Relaxed structures: SrSnSe2

The crystal structure of SrSnSe2 was changed from Cm to P4/mmm or Pmc21. The composition was held, and the atoms and the lattice relaxed within each structure's symmetry.

SrSnSe2 (Cm), relaxed in r2SCAN (VASP):
{"group": "Cm", "cell": {"a": 6.234, "b": 6.172, "c": 6.233, "beta": 90.19}, "sites": [["Se", "2a", 0.0339, 0, 0.4989], ["Se", "2a", 0.4997, 0, 0.0321], ["Sn", "2a", 0.4817, 0, 0.4797], ["Sr", "2a", 0.0017, 0, 0.0015]]}

SrSnSe2 (Cm), relaxed in WC (GPAW):
{"group": "Cm", "cell": {"a": 6.112, "b": 6.085, "c": 6.103, "beta": 90.16}, "sites": [["Se", "2a", 0.0018, 0.5, 0.0194], ["Se", "2a", 0.0222, 0, 0.5012], ["Sn", "2a", 0.4903, 0, 0.4891], ["Sr", "2a", 0.0027, 0, 0.0024]]}

SrSnSe2 (Cm), relaxed in vdW-DF (SIESTA):
{"group": "Cm", "cell": {"a": 6.357, "b": 6.317, "c": 6.338, "beta": 90.23}, "sites": [["Se", "2a", 0.0041, 0.5, 0.9817], ["Se", "2a", 0.023, 0, 0.4974], ["Sn", "2a", 0.4848, 0, 0.5125], ["Sr", "2a", 0.0051, 0, 0.9962]]}

SrSnSe2 (P4/mmm), unstable to distortion according to a learned potential, relaxed in WC (GPAW):
{"group": "P4/mmm", "cell": {"a": 4.302, "c": 6.074}, "sites": [["Se", "1b", 0, 0, 0.5], ["Se", "1c", 0.5, 0.5, 0], ["Sn", "1d", 0.5, 0.5, 0.5], ["Sr", "1a", 0, 0, 0]]}

SrSnSe2 (P4/mmm), unstable to distortion according to a learned potential, relaxed in vdW-DF (SIESTA):
{"group": "P4/mmm", "cell": {"a": 4.464, "c": 6.303}, "sites": [["Se", "1b", 0, 0, 0.5], ["Se", "1c", 0.5, 0.5, 0], ["Sn", "1d", 0.5, 0.5, 0.5], ["Sr", "1a", 0, 0, 0]]}

SrSnSe2 (Pmc21), relaxed in PBEsol (VASP):
{"group": "Pmc2_1", "cell": {"a": 4.3, "b": 4.337, "c": 12.324}, "sites": [["Se", "2a", 0, 0.0402, 0.2371], ["Se", "2b", 0.5, 0.4954, 0.9742], ["Sn", "2b", 0.5, 0.486, 0.2462], ["Sr", "2a", 0, 0.0061, 0.4858]]}

SrSnSe2 (Pmc21), relaxed in WC (GPAW):
{"group": "Pmc2_1", "cell": {"a": 4.298, "b": 4.335, "c": 12.313}, "sites": [["Se", "2a", 0, 0.0431, 0.2372], ["Se", "2b", 0.5, 0.4929, 0.9741], ["Sn", "2b", 0.5, 0.4884, 0.246], ["Sr", "2a", 0, 0.0085, 0.4861]]}

SrSnSe2 (Pmc21), relaxed in vdW-DF (SIESTA):
{"group": "Pmc2_1", "cell": {"a": 4.457, "b": 4.508, "c": 12.756}, "sites": [["Se", "2a", 0, 0.0356, 0.236], ["Se", "2b", 0.5, 0.4978, 0.4759], ["Sn", "2b", 0.5, 0.4774, 0.2463], ["Sr", "2a", 0, 0.0007, 0.9851]]}
